Relaxed structures: WSe2

Biaxial strain was applied to a sheet of WSe2 in its plane. Positive strain is tensile. Only the atoms relaxed in the strained cells.

A sheet of WSe2, +3% biaxial strain in its plane, relaxed in PBE (VASP):
3
Lattice="3.4212 0 0 -1.7106 2.9629 0 0 0 16.3726" pbc="T T F"
Se 1.711 0.988 6.541
W 0 1.975 8.186
Se 1.711 0.988 9.831
